Relaxed structures: PdIn3Bi3

In PdIn3Bi3, every In atom was replaced by Al or Sn. Each began in the structure of PdIn3Bi3, and the atoms and the lattice relaxed within its symmetry.

PdIn3Bi3 (I4mm), unstable to distortion according to a learned potential, relaxed in r2SCAN:
{"group": "I4mm", "cell": {"a": 3.302, "c": 34.046}, "sites": [["Bi", "2a", 0, 0, 0.2763], ["Bi", "2a", 0, 0, 0.6868], ["Bi", "2a", 0, 0, 0.8645], ["In", "2a", 0, 0, 0.015], ["In", "2a", 0, 0, 0.4398], ["In", "2a", 0, 0, 0.5848], ["Pd", "2a", 0, 0, 0.1327]]}

PdIn3Bi3 (I4mm), unstable to distortion according to a learned potential, relaxed in HSE06:
{"group": "I4mm", "cell": {"a": 3.282, "c": 34.497}, "sites": [["Bi", "2a", 0, 0, 0.2754], ["Bi", "2a", 0, 0, 0.6874], ["Bi", "2a", 0, 0, 0.8634], ["In", "2a", 0, 0, 0.0152], ["In", "2a", 0, 0, 0.4384], ["In", "2a", 0, 0, 0.5863], ["Pd", "2a", 0, 0, 0.1338]]}

PdAl3Bi3 (I4mm), unstable to distortion according to a learned potential, relaxed in PBEsol:
{"group": "I4mm", "cell": {"a": 3.384, "c": 26.789}, "sites": [["Al", "2a", 0, 0, 0.011], ["Al", "2a", 0, 0, 0.461], ["Al", "2a", 0, 0, 0.5676], ["Bi", "2a", 0, 0, 0.2866], ["Bi", "2a", 0, 0, 0.6817], ["Bi", "2a", 0, 0, 0.8852], ["Pd", "2a", 0, 0, 0.107]]}

PdAl3Bi3 (I4mm), unstable to distortion according to a learned potential, relaxed in HSE06:
{"group": "I4mm", "cell": {"a": 3.417, "c": 26.915}, "sites": [["Al", "2a", 0, 0, 0.0095], ["Al", "2a", 0, 0, 0.4619], ["Al", "2a", 0, 0, 0.5653], ["Bi", "2a", 0, 0, 0.2902], ["Bi", "2a", 0, 0, 0.6792], ["Bi", "2a", 0, 0, 0.8897], ["Pd", "2a", 0, 0, 0.1042]]}

PdSn3Bi3 (I4mm), unstable to distortion according to a learned potential, relaxed in PBEsol:
{"group": "I4mm", "cell": {"a": 3.338, "c": 32.474}, "sites": [["Bi", "2a", 0, 0, 0.2773], ["Bi", "2a", 0, 0, 0.691], ["Bi", "2a", 0, 0, 0.8607], ["Pd", "2a", 0, 0, 0.1354], ["Sn", "2a", 0, 0, 0.0114], ["Sn", "2a", 0, 0, 0.4386], ["Sn", "2a", 0, 0, 0.5856]]}

PdSn3Bi3 (I4mm), unstable to distortion according to a learned potential, relaxed in HSE06:
{"group": "I4mm", "cell": {"a": 3.298, "c": 34.57}, "sites": [["Bi", "2a", 0, 0, 0.2775], ["Bi", "2a", 0, 0, 0.6896], ["Bi", "2a", 0, 0, 0.8603], ["Pd", "2a", 0, 0, 0.1367], ["Sn", "2a", 0, 0, 0.0093], ["Sn", "2a", 0, 0, 0.438], ["Sn", "2a", 0, 0, 0.5887]]}

PdAl3Bi3 (I4mm), held on the lattice of PdIn3Bi3, relaxed in r2SCAN (doubtful: a control may not isolate what it is meant to, or may not be quite as described):
{"group": "I4mm", "cell": {"a": 3.302, "c": 34.053}, "sites": [["Al", "2a", 0, 0, 0.0224], ["Al", "2a", 0, 0, 0.4794], ["Al", "2a", 0, 0, 0.5686], ["Bi", "2a", 0, 0, 0.2529], ["Bi", "2a", 0, 0, 0.6626], ["Bi", "2a", 0, 0, 0.9141], ["Pd", "2a", 0, 0, 0.1001]]}

PdAl3Bi3 (I4mm), held on the lattice of PdIn3Bi3, relaxed in PBEsol (doubtful: a control may not isolate what it is meant to, or may not be quite as described):
{"group": "I4mm", "cell": {"a": 3.292, "c": 32.994}, "sites": [["Al", "2a", 0, 0, 0.022], ["Al", "2a", 0, 0, 0.4771], ["Al", "2a", 0, 0, 0.57], ["Bi", "2a", 0, 0, 0.2508], ["Bi", "2a", 0, 0, 0.6668], ["Bi", "2a", 0, 0, 0.9101], ["Pd", "2a", 0, 0, 0.1032]]}

PdAl3Bi3 (I4mm), held on the lattice of PdIn3Bi3, relaxed in HSE06 (doubtful: a control may not isolate what it is meant to, or may not be quite as described):
{"group": "I4mm", "cell": {"a": 3.283, "c": 34.489}, "sites": [["Al", "2a", 0, 0, 0.0234], ["Al", "2a", 0, 0, 0.4774], ["Al", "2a", 0, 0, 0.5712], ["Bi", "2a", 0, 0, 0.2519], ["Bi", "2a", 0, 0, 0.6641], ["Bi", "2a", 0, 0, 0.9096], ["Pd", "2a", 0, 0, 0.1024]]}
